Relaxed structures: MoN

Biaxial strain was applied to MoN in the (0001) plane. Positive strain is tensile. The atoms and the rest of the lattice relaxed, so that the only stress is the imposed one.

MoN (P63mc), -0.5% biaxial strain in the (0001) plane, relaxed in PBE (VASP):
{"group": "P6_3mc", "cell": {"a": 5.724, "c": 5.677}, "sites": [["Mo", "2a", 0, 0, 0.4845], ["Mo", "6c", 0.0226, 0.5113, 0.9928], ["N", "2b", "1/3", "2/3", 0.7213], ["N", "6c", 0.1665, 0.333, 0.2476]]}

MoN (P63mc), -1.5% biaxial strain in the (0001) plane, relaxed in PBE (VASP):
{"group": "P6_3mc", "cell": {"a": 5.667, "c": 5.712}, "sites": [["Mo", "2a", 0, 0, 0.4845], ["Mo", "6c", 0.0199, 0.5099, 0.9927], ["N", "2b", "1/3", "2/3", 0.7227], ["N", "6c", 0.1666, 0.3333, 0.2472]]}

MoN (P63mc), -1.5% biaxial strain in the (0001) plane, other dimensions held, relaxed in PBE (VASP):
{"group": "P6_3mc", "cell": {"a": 5.667, "c": 5.659}, "sites": [["Mo", "2a", 0, 0, 0.4854], ["Mo", "6c", 0.0202, 0.5101, 0.9924], ["N", "2b", "1/3", "2/3", 0.7223], ["N", "6c", 0.1666, 0.3332, 0.2473]]}
